Computed properties of Sc2InF7 (Cmmm)

The starting structure is a calculated one from the Alexandria database (agm005833229).

How was it computed?
Structure relaxed by r2SCAN in our DFT code. Also run on that structure: the hybrid HSE06 (VASP). Relaxed separately: PBEsol (our DFT code) and the machine-learned potential SevenNet-0.

Computing times, on virtual CPUs of a shared Intel Xeon server
Method | k-points | One run
r2SCAN (our DFT code) | 5×5×7 | 1.8 min on 1 CPU
PBEsol (our DFT code) | 5×5×7 | 56 s on 1 CPU
r2SCAN+SOC (our DFT code) | 5×5×7 | 3.6 min on 2 CPUs
DD-r2SCANH (VASP) | 3×3×4 | not given
HSE06 (VASP) | 3×3×4 | not given
SevenNet-0 | n/a | under 1 s on 1 CPU
One run is the wall time to compute the 10-atom cell from scratch, at fixed geometry with those k-points, plus any analysis of its bands, orbitals and charges, which differs between methods. One run of DD-r2SCANH (VASP) leaves out the run for its permittivity.

Where are the atoms?
The crystal is orthorhombic (Cmmm). Its primitive cell in extended XYZ format, in Å:
10
Lattice="3.267 -5.3852 0 3.267 5.3852 0 0 0 4.0626" pbc="T T T"
F 0 0 0
F 3.267 -3.254 2.031
F 3.267 3.254 2.031
F 4.503 -1.585 0
F 2.031 1.585 0
F 4.503 1.585 0
F 2.031 -1.585 0
Sc 3.267 -3.328 0
Sc 3.267 3.328 0
In 3.267 0 2.031

Sc has 7 F at 2.03 to 2.14 Å.

What does the calculation predict?
Band gap (eV): r2SCAN gives 3.75, HSE06 gives 4.86, PBEsol gives 3.48
Formation energy (eV/atom): r2SCAN gives −3.770, PBEsol gives −3.486, SevenNet-0 gives −3.470
Volume per atom (Å³): r2SCAN gives 14.30, PBEsol gives 14.16, SevenNet-0 gives 14.99
Bulk modulus (GPa): PBEsol gives 83, SevenNet-0 gives 72
Harmonic-mean electron mass (m_e): r2SCAN gives 2.488, PBEsol gives 2.366
Harmonic-mean hole mass (m_e): r2SCAN gives 3.00, PBEsol gives 2.96

In r2SCAN the gap is indirect; the valence edge is mainly In s; the conduction edge is mainly Sc d. The hybrid DD-r2SCANH in the program VASP disagrees on the band gap, giving 6.52 eV.

What is known of its stability?
At 0 K, r2SCAN finds it unstable, with imaginary vibration at the zone centre (down to 49i cm⁻¹).